Relaxed structures: InGaSb2

Biaxial strain was applied to InGaSb2 in the (0001) plane. Positive strain is tensile. The atoms and the rest of the lattice relaxed, so that the only stress is the imposed one.

InGaSb2 (P3m1), -2% biaxial strain in the (0001) plane, relaxed in PBEsol (GPAW):
{"group": "P3m1", "cell": {"a": 4.355, "c": 7.411}, "sites": [["Ga", "1a", 0, 0, 0.0113], ["In", "1c", "2/3", "1/3", 0.5064], ["Sb", "1a", 0, 0, 0.6542], ["Sb", "1c", "2/3", "1/3", 0.1281]]}
